Relaxed structures: Li2PNbS6

A uniaxial stress strained Li2PNbS6 along [1-100]. Positive strain is tensile. Indices refer to the conventional cell of the ordered crystal (R3). The atoms and the rest of the lattice relaxed, so that the only stress is the imposed one.

Li2PNbS6 (R3), unstable to distortion according to a learned potential, relaxed in PBE+D3(BJ) (GPAW):
{"group": "R3", "cell": {"a": 6.14, "c": 17.883}, "sites": [["Li", "3a", 0, 0, 0.2823], ["Li", "3a", 0, 0, 0.811], ["Nb", "3a", 0, 0, 0.4997], ["P", "3a", 0, 0, 0.0597], ["S", "9b", 0.0033, 0.3492, 0.7204], ["S", "9b", 0.0132, 0.6792, 0.5541]]}

Li2PNbS6 (R3), -1% uniaxial strain along [1-100], relaxed in PBE+D3(BJ) (GPAW):
10
Lattice="-1.7473 -5.9752 -3.0844 3.5177 -5.9795 -0.0054 -1.7472 -5.9695 3.0734" pbc="T T T"
S 0.075 -9.938 -2.018
S -1.681 -6.934 -1.091
S 1.773 -6.935 -0.943
Li 0.008 -14.531 -0.019
Nb 0.016 -8.955 -0.012
Li 0.007 -5.072 -0.02
P 0.006 -1.079 0.005
S -1.758 -9.921 0.941
S 1.714 -9.931 1.062
S -0.059 -6.938 2.022

Li2PNbS6 (R3), +1% uniaxial strain along [1-100], relaxed in PBE+D3(BJ) (GPAW):
10
Lattice="-1.794 -5.9466 -3.0597 3.577 -5.9453 0.0016 -1.7946 -5.9509 3.0642" pbc="T T T"
S 0.071 -9.883 -2.008
S -1.724 -6.911 -1.08
S 1.814 -6.907 -0.933
Li 0.001 -14.475 0.011
Nb -0.011 -8.918 0.006
Li -0.007 -5.021 0.02
P -0.004 -1.068 -0.008
S -1.789 -9.896 0.944
S 1.703 -9.886 1.065
S -0.105 -6.907 2.011

Li2PNbS6 (R3), +2% uniaxial strain along [1-100], relaxed in PBE+D3(BJ) (GPAW):
10
Lattice="-1.8182 -5.9339 -3.049 3.6071 -5.9299 0.007 -1.8166 -5.9443 3.0601" pbc="T T T"
S 0.07 -9.858 -2.003
S -1.747 -6.903 -1.076
S 1.833 -6.896 -0.927
Li 0 -14.454 0.027
Nb -0.023 -8.902 0.015
Li -0.012 -4.993 0.04
P -0.011 -1.062 -0.013
S -1.804 -9.887 0.945
S 1.698 -9.867 1.067
S -0.128 -6.893 2.005

Li2PNbS6 (R3), +2% uniaxial strain along [1-100], other dimensions held, relaxed in PBE+D3(BJ) (GPAW):
10
Lattice="-1.8082 -5.9614 -3.0704 3.6163 -5.9614 0 -1.8082 -5.9614 3.0704" pbc="T T T"
S 0.084 -9.905 -2.012
S -1.726 -6.939 -1.097
S 1.847 -6.933 -0.931
Li 0.019 -14.521 0.011
Nb -0.008 -8.944 0.004
Li -0.01 -4.998 0.032
P -0.005 -1.064 -0.014
S -1.792 -9.922 0.936
S 1.711 -9.906 1.065
S -0.12 -6.925 2.005
